Relaxed structures: K2CaC2O6

Biaxial strain was applied to K2CaC2O6 in the (0001) plane. Positive strain is tensile. The atoms and the rest of the lattice relaxed, so that the only stress is the imposed one.

K2CaC2O6 (R-3m), relaxed in PBE+D3 (Quantum ESPRESSO):
{"group": "R-3m", "cell": {"a": 5.422, "c": 18.283}, "sites": [["C", "6c", 0, 0, 0.411], ["Ca", "3a", 0, 0, 0], ["K", "6c", 0, 0, 0.2103], ["O", "18h", 0.057, 0.5285, 0.2552]]}

K2CaC2O6 (R-3m), relaxed in SCAN (VASP):
{"group": "R-3m", "cell": {"a": 5.382, "c": 17.901}, "sites": [["C", "6c", 0, 0, 0.413], ["Ca", "3a", 0, 0, 0], ["K", "6c", 0, 0, 0.2081], ["O", "18h", 0.0567, 0.5284, 0.2532]]}

K2CaC2O6 (R-3m), relaxed in LDA (CP2K):
{"group": "R-3m", "cell": {"a": 5.297, "c": 17.535}, "sites": [["C", "6c", 0, 0, 0.4142], ["Ca", "3a", 0, 0, 0], ["K", "6c", 0, 0, 0.2083], ["O", "18h", 0.0525, 0.5262, 0.2519]]}

K2CaC2O6 (R-3m), -0.5% biaxial strain in the (0001) plane, relaxed in PBE (VASP):
{"group": "R-3m", "cell": {"a": 5.417, "c": 18.668}, "sites": [["C", "6c", 0, 0, 0.4111], ["Ca", "3a", 0, 0, 0], ["K", "6c", 0, 0, 0.2093], ["O", "18h", 0.056, 0.528, 0.255]]}

K2CaC2O6 (R-3m), -0.5% biaxial strain in the (0001) plane, relaxed in SCAN (VASP):
{"group": "R-3m", "cell": {"a": 5.355, "c": 18.003}, "sites": [["C", "6c", 0, 0, 0.4132], ["Ca", "3a", 0, 0, 0], ["K", "6c", 0, 0, 0.2072], ["O", "18h", 0.0555, 0.5277, 0.253]]}

K2CaC2O6 (R-3m), -0.5% biaxial strain in the (0001) plane, relaxed in LDA (CP2K):
{"group": "R-3m", "cell": {"a": 5.271, "c": 17.649}, "sites": [["C", "6c", 0, 0, 0.4144], ["Ca", "3a", 0, 0, 0], ["K", "6c", 0, 0, 0.2074], ["O", "18h", 0.0512, 0.5256, 0.2517]]}

K2CaC2O6 (R-3m), -1% biaxial strain in the (0001) plane, relaxed in PBE (VASP):
{"group": "R-3m", "cell": {"a": 5.39, "c": 18.765}, "sites": [["C", "6c", 0, 0, 0.4114], ["Ca", "3a", 0, 0, 0], ["K", "6c", 0, 0, 0.2085], ["O", "18h", 0.0547, 0.5274, 0.2547]]}

K2CaC2O6 (R-3m), -1% biaxial strain in the (0001) plane, relaxed in SCAN (VASP):
{"group": "R-3m", "cell": {"a": 5.328, "c": 18.1}, "sites": [["C", "6c", 0, 0, 0.4135], ["Ca", "3a", 0, 0, 0], ["K", "6c", 0, 0, 0.2065], ["O", "18h", 0.0542, 0.5271, 0.2527]]}

K2CaC2O6 (R-3m), -1% biaxial strain in the (0001) plane, relaxed in LDA (CP2K):
{"group": "R-3m", "cell": {"a": 5.244, "c": 17.761}, "sites": [["C", "6c", 0, 0, 0.4147], ["Ca", "3a", 0, 0, 0], ["K", "6c", 0, 0, 0.2065], ["O", "18h", 0.0499, 0.525, 0.2514]]}

K2CaC2O6 (R-3m), -1.5% biaxial strain in the (0001) plane, relaxed in PBE (VASP):
{"group": "R-3m", "cell": {"a": 5.363, "c": 18.865}, "sites": [["C", "6c", 0, 0, 0.4116], ["Ca", "3a", 0, 0, 0], ["K", "6c", 0, 0, 0.2077], ["O", "18h", 0.0534, 0.5267, 0.2545]]}

K2CaC2O6 (R-3m), -1.5% biaxial strain in the (0001) plane, relaxed in PBE+D3 (Quantum ESPRESSO):
{"group": "R-3m", "cell": {"a": 5.341, "c": 18.597}, "sites": [["C", "6c", 0, 0, 0.4116], ["Ca", "3a", 0, 0, 0], ["K", "6c", 0, 0, 0.208], ["O", "18h", 0.0532, 0.5266, 0.2545]]}

K2CaC2O6 (R-3m), -1.5% biaxial strain in the (0001) plane, relaxed in SCAN (VASP):
{"group": "R-3m", "cell": {"a": 5.301, "c": 18.206}, "sites": [["C", "6c", 0, 0, 0.4137], ["Ca", "3a", 0, 0, 0], ["K", "6c", 0, 0, 0.2057], ["O", "18h", 0.0529, 0.5265, 0.2525]]}

K2CaC2O6 (R-3m), -1.5% biaxial strain in the (0001) plane, relaxed in LDA (CP2K):
{"group": "R-3m", "cell": {"a": 5.218, "c": 17.875}, "sites": [["C", "6c", 0, 0, 0.4149], ["Ca", "3a", 0, 0, 0], ["K", "6c", 0, 0, 0.2058], ["O", "18h", 0.0486, 0.5243, 0.2511]]}

K2CaC2O6 (R-3m), -1.5% biaxial strain in the (0001) plane, other dimensions held, relaxed in PBE (VASP):
{"group": "R-3m", "cell": {"a": 5.363, "c": 18.575}, "sites": [["C", "6c", 0, 0, 0.412], ["Ca", "3a", 0, 0, 0], ["K", "6c", 0, 0, 0.2078], ["O", "18h", 0.0536, 0.5268, 0.254]]}

K2CaC2O6 (R-3m), -1.5% biaxial strain in the (0001) plane, other dimensions held, relaxed in SCAN (VASP):
{"group": "R-3m", "cell": {"a": 5.301, "c": 17.903}, "sites": [["C", "6c", 0, 0, 0.414], ["Ca", "3a", 0, 0, 0], ["K", "6c", 0, 0, 0.2065], ["O", "18h", 0.0531, 0.5266, 0.2522]]}

K2CaC2O6 (R-3m), -1.5% biaxial strain in the (0001) plane, other dimensions held, relaxed in LDA (CP2K):
{"group": "R-3m", "cell": {"a": 5.218, "c": 17.535}, "sites": [["C", "6c", 0, 0, 0.4152], ["Ca", "3a", 0, 0, 0], ["K", "6c", 0, 0, 0.2069], ["O", "18h", 0.0489, 0.5244, 0.2508]]}
